Relaxed structures: Ca2Pd2Bi

Films of Ca2Pd2Bi with (010) faces were cut to different thicknesses. Each has the bulk's composition, and bare surfaces. Indices refer to the conventional cell of the ordered crystal (C2/c). The in-plane lattice was held at the bulk's, and all atoms relaxed.

Ca2Pd2Bi (C2/c), relaxed in r2SCAN+SOC:
{"group": "C2/c", "cell": {"a": 10.142, "b": 5.679, "c": 8.369, "beta": 104.38}, "sites": [["Bi", "4e", 0, 0.3113, 0.75], ["Ca", "8f", 0.151, 0.1581, 0.1514], ["Pd", "8f", 0.1345, 0.3709, 0.4897]]}

The (010) surface of Ca2Pd2Bi (C2/c), 5.6 Å film, relaxed in r2SCAN:
20
Lattice="8.3761 0.0014 0 -2.4747 9.8285 0 0 0 17.1796" pbc="T T F"
Bi 5.045 4.915 6.311
Ca 5.222 1.603 6.812
Ca 4.867 8.227 6.812
Pd 7.318 3.562 6.976
Pd 2.771 6.269 6.976
Bi 2.094 0 7.343
Ca 2.058 3.519 7.588
Ca -0.345 6.31 7.588
Pd 8 1.215 7.953
Pd 2.089 8.616 7.953
Pd 3.812 1.214 9.227
Pd -2.099 8.615 9.227
Ca 6.246 3.52 9.592
Ca 3.843 6.311 9.592
Bi 6.282 0.001 9.837
Pd 3.13 3.561 10.203
Pd -1.417 6.268 10.203
Ca 1.034 1.603 10.367
Ca 0.679 8.227 10.367
Bi 0.857 4.915 10.868

The (010) surface of Ca2Pd2Bi (C2/c), 5.6 Å film, relaxed in PBEsol:
20
Lattice="8.3128 0 0 -2.4576 9.7167 0 0 0 17.1796" pbc="T T F"
Bi 5.006 4.858 6.344
Ca 5.183 1.568 6.811
Ca 4.828 8.148 6.811
Pd 7.256 3.53 6.998
Pd 2.756 6.187 6.998
Bi 2.078 0 7.351
Ca 2.027 3.463 7.593
Ca -0.328 6.254 7.593
Pd 7.941 1.201 7.956
Pd 2.071 8.516 7.956
Pd 3.785 1.201 9.224
Pd -2.086 8.516 9.224
Ca 6.183 3.463 9.587
Ca 3.828 6.254 9.587
Bi 6.235 0 9.828
Pd 3.1 3.53 10.182
Pd -1.401 6.187 10.182
Ca 1.027 1.568 10.368
Ca 0.672 8.148 10.368
Bi 0.849 4.858 10.835

The (010) surface of Ca2Pd2Bi (C2/c), 5.6 Å film, relaxed in r2SCAN+SOC:
20
Lattice="8.3689 -0.0191 0 -2.4966 9.83 0 0 0 17.1796" pbc="T T F"
Bi 5.028 4.901 6.294
Ca 5.213 1.572 6.812
Ca 4.843 8.229 6.812
Pd 7.291 3.548 6.995
Pd 2.766 6.254 6.995
Bi 2.092 -0.005 7.298
Ca 2.035 3.494 7.574
Ca -0.347 6.326 7.574
Pd 7.986 1.201 7.963
Pd 2.071 8.601 7.963
Pd 3.802 1.21 9.216
Pd -2.114 8.61 9.216
Ca 6.219 3.485 9.606
Ca 3.838 6.317 9.606
Bi 6.277 -0.014 9.882
Pd 3.107 3.557 10.185
Pd -1.419 6.263 10.185
Ca 1.029 1.582 10.367
Ca 0.659 8.239 10.367
Bi 0.844 4.91 10.886

The (010) surface of Ca2Pd2Bi (C2/c), 8.5 Å film, relaxed in r2SCAN:
30
Lattice="8.3761 0.0014 0 -2.4747 9.8285 0 0 0 20.0001" pbc="T T F"
Bi 5.045 4.915 6.573
Ca 5.225 1.597 6.758
Ca 4.864 8.234 6.758
Pd 7.405 3.552 6.987
Pd 2.685 6.279 6.987
Bi 2.094 0 7.227
Ca 2.08 3.455 7.653
Ca -0.367 6.374 7.653
Pd 8.053 1.137 7.845
Pd 2.036 8.694 7.845
Pd 3.724 1.374 9.201
Pd -2.011 8.455 9.201
Ca 6.2 3.497 9.544
Ca 3.89 6.334 9.544
Bi 6.282 0.001 9.607
Bi 0.857 4.915 10.393
Ca 0.939 1.419 10.456
Ca 0.774 8.41 10.456
Pd 3.414 3.541 10.799
Pd 6.675 6.289 10.799
Pd -0.914 3.779 12.155
Pd 2.628 6.05 12.155
Ca 5.058 1.461 12.347
Ca 5.031 8.37 12.347
Bi 5.045 4.915 12.773
Pd -0.266 1.364 13.014
Pd 1.979 8.465 13.014
Ca 1.913 3.319 13.243
Ca -0.2 6.511 13.243
Bi 2.094 0 13.427

The (010) surface of Ca2Pd2Bi (C2/c), 8.5 Å film, relaxed in PBEsol:
30
Lattice="8.3128 0 0 -2.4576 9.7167 0 0 0 20.0001" pbc="T T F"
Bi 5.006 4.858 6.577
Ca 5.194 1.562 6.769
Ca 4.818 8.154 6.769
Pd 7.342 3.522 7.009
Pd 2.67 6.195 7.009
Bi 2.078 0 7.288
Ca 2.067 3.406 7.658
Ca -0.368 6.311 7.658
Pd 7.984 1.13 7.875
Pd 2.027 8.586 7.875
Pd 3.715 1.351 9.217
Pd -2.016 8.365 9.217
Ca 6.142 3.448 9.538
Ca 3.87 6.268 9.538
Bi 6.235 0 9.641
Bi 0.849 4.858 10.359
Ca 0.942 1.41 10.462
Ca 0.756 8.307 10.462
Pd 3.369 3.507 10.783
Pd 6.642 6.21 10.783
Pd -0.9 3.728 12.126
Pd 2.599 5.989 12.126
Ca 5.017 1.453 12.342
Ca 4.995 8.264 12.342
Bi 5.006 4.858 12.712
Pd -0.258 1.337 12.992
Pd 1.957 8.38 12.992
Ca 1.89 3.296 13.231
Ca -0.191 6.421 13.231
Bi 2.078 0 13.423

The (010) surface of Ca2Pd2Bi (C2/c), 8.5 Å film, relaxed in r2SCAN+SOC:
30
Lattice="8.3689 -0.0191 0 -2.4966 9.83 0 0 0 20.0001" pbc="T T F"
Bi 5.028 4.901 6.55
Ca 5.22 1.576 6.756
Ca 4.837 8.226 6.756
Pd 7.382 3.532 6.993
Pd 2.674 6.269 6.993
Bi 2.092 -0.005 7.195
Ca 2.064 3.442 7.654
Ca -0.376 6.378 7.654
Pd 8.049 1.122 7.845
Pd 2.008 8.68 7.845
Pd 3.713 1.368 9.198
Pd -2.025 8.453 9.198
Ca 6.184 3.477 9.547
Ca 3.873 6.325 9.547
Bi 6.277 -0.014 9.618
Bi 0.844 4.91 10.382
Ca 0.937 1.419 10.454
Ca 0.751 8.401 10.454
Pd 3.408 3.528 10.802
Pd 6.649 6.273 10.802
Pd -0.928 3.774 12.155
Pd 2.616 6.046 12.155
Ca 5.056 1.454 12.346
Ca 5 8.347 12.346
Bi 5.028 4.901 12.806
Pd -0.262 1.363 13.007
Pd 1.95 8.457 13.007
Ca 1.901 3.32 13.244
Ca -0.213 6.5 13.244
Bi 2.092 -0.005 13.45

The (010) surface of Ca2Pd2Bi (C2/c), 11.3 Å film, relaxed in r2SCAN:
40
Lattice="8.3761 0.0014 0 -2.4747 9.8285 0 0 0 22.8207" pbc="T T F"
Bi 5.045 4.915 6.52
Ca 5.209 1.574 6.776
Ca 4.88 8.257 6.776
Pd 7.393 3.536 6.899
Pd 2.697 6.294 6.899
Bi 2.094 0 7.26
Ca 2.053 3.451 7.617
Ca -0.34 6.378 7.617
Pd 8.047 1.175 7.88
Pd 2.042 8.655 7.88
Pd 3.69 1.326 9.215
Pd -1.977 8.503 9.215
Ca 6.227 3.511 9.485
Ca 3.862 6.32 9.485
Bi 6.282 0.001 9.646
Bi 0.857 4.915 10.372
Ca 0.892 1.495 10.514
Ca 0.821 8.335 10.514
Pd 3.363 3.57 10.676
Pd 6.726 6.26 10.676
Pd -0.825 3.569 12.145
Pd 2.538 6.26 12.145
Ca 5.08 1.495 12.307
Ca 5.009 8.335 12.307
Bi 5.045 4.915 12.449
Bi 2.094 0 13.175
Ca 2.039 3.51 13.335
Ca -0.326 6.319 13.335
Pd 7.878 1.327 13.605
Pd 2.211 8.504 13.605
Pd 3.859 1.175 14.941
Pd -2.146 8.655 14.941
Ca 6.241 3.451 15.204
Ca 3.848 6.379 15.204
Bi 6.282 0.001 15.561
Pd 3.205 3.536 15.922
Pd -1.491 6.294 15.922
Ca 1.021 1.573 16.045
Ca 0.692 8.256 16.045
Bi 0.857 4.915 16.301

The (010) surface of Ca2Pd2Bi (C2/c), 11.3 Å film, relaxed in PBEsol:
40
Lattice="8.3128 0 0 -2.4576 9.7167 0 0 0 22.8207" pbc="T T F"
Bi 5.006 4.858 6.527
Ca 5.175 1.542 6.79
Ca 4.836 8.175 6.79
Pd 7.327 3.507 6.939
Pd 2.684 6.209 6.939
Bi 2.078 0 7.329
Ca 2.041 3.407 7.642
Ca -0.342 6.309 7.642
Pd 7.984 1.166 7.908
Pd 2.028 8.55 7.908
Pd 3.683 1.315 9.245
Pd -1.984 8.401 9.245
Ca 6.163 3.46 9.494
Ca 3.849 6.257 9.494
Bi 6.235 0 9.663
Bi 0.849 4.858 10.363
Ca 0.885 1.479 10.521
Ca 0.814 8.238 10.521
Pd 3.328 3.544 10.685
Pd 6.684 6.173 10.685
Pd -0.829 3.544 12.136
Pd 2.528 6.173 12.136
Ca 5.041 1.479 12.3
Ca 4.97 8.238 12.3
Bi 5.006 4.858 12.457
Bi 2.078 0 13.157
Ca 2.006 3.46 13.326
Ca -0.308 6.257 13.326
Pd 7.839 1.315 13.576
Pd 2.172 8.401 13.576
Pd 3.827 1.166 14.913
Pd -2.128 8.55 14.913
Ca 6.197 3.407 15.179
Ca 3.814 6.309 15.179
Bi 6.235 0 15.491
Pd 3.171 3.507 15.882
Pd -1.472 6.209 15.882
Ca 1.019 1.542 16.03
Ca 0.68 8.174 16.03
Bi 0.849 4.858 16.293

The (010) surface of Ca2Pd2Bi (C2/c), 11.3 Å film, relaxed in r2SCAN+SOC:
40
Lattice="8.3689 -0.0191 0 -2.4966 9.83 0 0 0 22.8207" pbc="T T F"
Bi 5.028 4.901 6.493
Ca 5.204 1.55 6.777
Ca 4.852 8.252 6.777
Pd 7.366 3.519 6.917
Pd 2.69 6.283 6.917
Bi 2.092 -0.005 7.204
Ca 2.035 3.435 7.621
Ca -0.348 6.385 7.621
Pd 8.047 1.16 7.884
Pd 2.01 8.642 7.884
Pd 3.671 1.314 9.2
Pd -1.983 8.506 9.2
Ca 6.21 3.487 9.495
Ca 3.847 6.314 9.495
Bi 6.277 -0.014 9.662
Bi 0.844 4.91 10.365
Ca 0.885 1.492 10.517
Ca 0.803 8.328 10.517
Pd 3.355 3.552 10.666
Pd 6.702 6.25 10.666
Pd -0.83 3.561 12.155
Pd 2.517 6.259 12.155
Ca 5.069 1.483 12.304
Ca 4.987 8.319 12.304
Bi 5.028 4.901 12.456
Bi 2.092 -0.005 13.158
Ca 2.025 3.497 13.326
Ca -0.338 6.323 13.326
Pd 7.855 1.304 13.621
Pd 2.201 8.497 13.621
Pd 3.862 1.169 14.937
Pd -2.174 8.651 14.937
Ca 6.22 3.426 15.2
Ca 3.837 6.376 15.2
Bi 6.277 -0.014 15.616
Pd 3.182 3.528 15.903
Pd -1.494 6.292 15.903
Ca 1.02 1.559 16.044
Ca 0.668 8.261 16.044
Bi 0.844 4.91 16.328
